Ni2Cr3CGe3 (P63/mcm)

The starting structure is that of Cr5Si3C (P63/mcm), with the Cr on one of its sites replaced by Ni, and Si replaced by Ge.

VASP relaxed the atoms and the lattice in PBE, with PBE PAW potentials (C, Cr_pv, Ni_pv, Ge_d), a 520 eV cutoff, Gaussian smearing of 0.1 eV and 5×5×5 k-points along the computed cell's own vectors. The spins are collinear and spin–orbit coupling is left out, so no moment has an orbital part. An atom's moment is the part within a sphere round it, so the atoms' moments needn't add up to the cell's. In a test, such moments on V to Ni lay typically 0.2 to 0.4 μB from measured ordered moments. In a test, a search of spin orders like the one below ended with antiparallel spins for three in four known antiferromagnets, and with parallel ones for seven in eight ferromagnets.

Computing times, on virtual CPUs of a shared server
Method | k-points | Work | Runs | Total CPU time
PBE (VASP) | 5×5×5 | 1 cell of 18 atoms, relaxed | 5 | 3.1 h
A total includes any relaxation, mostly from another method's geometry, and further runs for band edges, spin states, other properties or references, whose cells and meshes can differ.

The PBE formation energy is against the pure elements, each relaxed by the same method, and has no fitted corrections. In a test on known compounds, such values lay typically 0.05 eV per atom from measured enthalpies, and over 0.18 in one case of ten. It doesn't show whether the crystal is stable against other compounds.

The crystal is hexagonal (P63/mcm). Its 18-atom cell in fractional coordinates:
a, b, c = 6.971, 6.971, 5.06 Å; α, β, γ = 90°, 90°, 120°
C 0 0 0
C 0 0 0.5
Cr 0.7805 0.7805 0.75
Cr 0.2195 0 0.75
Cr 0 0.2195 0.75
Cr 0.2195 0.2195 0.25
Cr 0.7805 0 0.25
Cr 0 0.7805 0.25
Ni 0.6667 0.3333 0
Ni 0.3333 0.6667 0
Ni 0.3333 0.6667 0.5
Ni 0.6667 0.3333 0.5
Ge 0.4113 0.4113 0.75
Ge 0.5887 0 0.75
Ge 0 0.5887 0.75
Ge 0.5887 0.5887 0.25
Ge 0.4113 0 0.25
Ge 0 0.4113 0.25

Spin moments in μB, in the same order of atoms:
PBE: −0.08 −0.08 0.73 0.73 0.73 0.73 0.73 0.73 0.09 0.09 0.09 0.09 −0.02 −0.02 −0.02 −0.02 −0.02 −0.02

Property | Method and value
Net spin moment of the 18-atom cell | PBE gives 4.49 μB
Formation energy | PBE gives −0.114 eV/atom
Volume | PBE gives 11.83 Å³ per atom

In PBE the state given has parallel spins, and no gap or one of under 0.1 eV. Its spins started with sizes of 3 μB on Cr and 1.5 μB on Ni. The crystal was first relaxed from a start with parallel spins, and two other patterns of signs were then tried at that geometry. The first state is the one given. The nearest other had antiparallel spins that cancel, and lay 33 meV per atom of Cr above it. An order that wasn't tried may lie lower. The relaxation kept the symmetry of the atoms and their starting spins. Any distortions of under 0.02 Å were then averaged out.